Computed properties of Ag3PTe2S2 (Pc)

Ag3PTe2S2 was built from Ag3PS4 (Pmn21) by replacing 50% of the S by Te in an ordered pattern.

Method
r2SCAN: meta-GGA DFT (VASP), gave the structure
HSE06: hybrid DFT (VASP), relaxed for itself
PBEsol: plane-wave DFT (ABINIT), relaxed for itself

Computing times, on virtual CPUs of a shared AMD EPYC server
Method | k-points | One run
r2SCAN (VASP) | 3×4×4 | not given
r2SCAN (GPAW) | 3×4×4 | 11 min on 8 CPUs
PBEsol (ABINIT) | 3×4×4 | not given
r2SCAN+rVV10 (VASP) | 3×4×4 | not given
SCAN+rVV10 (VASP) | 3×4×4 | not given
HSE06 (VASP) | 2×2×2 | not given
M06-SX (VASP) | 2×2×2 | not given
One run is the wall time to compute the 16-atom cell from scratch, at fixed geometry with those k-points, plus any analysis of its bands, orbitals and charges, which differs between methods. Semilocal runs correct the energies, forces and stresses of HSE06 (VASP) for a coarse k-mesh, and a single run's time leaves them out.

Spin-orbit coupling is left out of the properties listed below, though the crystal holds Te. The formation energy's elemental references include orthorhombic P and the S8 molecule. The HSE06 k-mesh is coarse, which can put its gap about 0.1 eV off.

Properties
Band gap (eV): r2SCAN gives 1.04, HSE06 gives 1.67, PBEsol gives 0.66
Formation energy (eV/atom): r2SCAN gives −0.124, HSE06 gives −0.161, PBEsol gives −0.036
Volume per atom (Å³): r2SCAN gives 26.32, HSE06 gives 26.98, PBEsol gives 25.25
Harmonic-mean electron mass (m_e): r2SCAN gives 0.226

In r2SCAN the gap is indirect; the valence edge is mainly Te p and Ag d.

Stability
At 0 K, the machine-learned potential PET-OMat-S finds no imaginary vibration in a supercell of 32 atoms.

Structure
data_Ag3PTe2S2
_symmetry_space_group_name_H-M 'Pc'
_symmetry_Int_Tables_number 7
_cell_length_a 6.777
_cell_length_b 7.225
_cell_length_c 10.804
_cell_angle_alpha 90
_cell_angle_beta 127.24
_cell_angle_gamma 90
loop_
_atom_site_label
_atom_site_fract_x
_atom_site_fract_y
_atom_site_fract_z
P1 0.4496 0.1969 0.9884
Te1 0.6089 0.1243 0.515
S1 0.1714 0.2061 0.0143
Te2 0.8155 0.3571 0.221
S2 0.3425 0.6942 0.2827
Ag1 0.9183 0.0847 0.4305
Ag2 0.7112 0.7096 0.28
Ag3 0.2682 0.3427 0.268